Crystal record: V3Co7 (C2/m)

The starting structure is a calculated one from the Alexandria database (agm003291286).

How was it computed?
GPAW relaxed the cell in PBEsol, with GPAW's PBE PAW data sets, plane waves to 650 eV, Gaussian smearing of 0.1 eV. A copy was also relaxed with the machine-learned potential MACE-MPA-0 and r2SCAN (VASP).

Computing times, on virtual CPUs of a shared Intel Xeon server
Method | k-points | One run
PBEsol (GPAW) | 9×7×9 | 6 min on 8 CPUs
r2SCAN (VASP) | 9×7×9 | not given
MACE-MPA-0 | n/a | under 1 s on 1 CPU
PBEsol+DMFT (w2dynamics) | 10×8×10 | not given
One run is the wall time to compute the 10-atom cell from scratch, at fixed geometry with those k-points, plus any analysis of its bands, orbitals and charges, which differs between methods. DMFT's k-points and times are for primitive cells, which can have fewer atoms, and one run covers its bands and all the iterations of its loop.

The properties listed below are for a state with no moment on Co. The density of states is a broadened average over interpolated bands, and can be 20% or more from the value at the Fermi level itself.

Where are the atoms?
The crystal is monoclinic (C2/m). Its primitive cell in extended XYZ format, in Å:
10
Lattice="0 3.4959 0 -1.1006 0 4.8106 6.3589 -1.748 0.0154" pbc="T T T"
V 0 0 0
V 1.772 0 2.983
V 3.487 1.748 1.843
Co -0.55 0 2.405
Co 2.447 0 0.536
Co 2.811 1.748 4.29
Co 4.325 0 3.346
Co 0.933 1.748 1.48
Co 4.881 0 0.959
Co 0.378 1.748 3.867

What does the calculation predict?
Method | Formation energy (eV/atom) | Volume per atom (Å³) | Bulk modulus (GPa) | Density of states at E_F (states/eV per atom)
PBEsol | −0.194 | 10.70 | n/a | 0.97
MACE-MPA-0 | −0.143 | 11.13 | 212 | n/a
r2SCAN | n/a | 10.73 | n/a | 0.87

It has no band gap in PBEsol, and the states at the Fermi level are mainly Co d. Dynamical mean-field theory (PBEsol+DMFT in w2dynamics; U = 7.3 eV and J = 0.88 eV on Co d; U = 4.9 eV and J = 0.64 eV on V d) describes the paramagnet at 600 K. Such results depend on U and J. The paramagnet is a Fermi liquid. It has a mass enhancement of 1.5 and no large unscreened d moment.

What is known of its stability?
At 0 K, MACE-MPA-0 finds no imaginary vibration in a supercell of 80 atoms.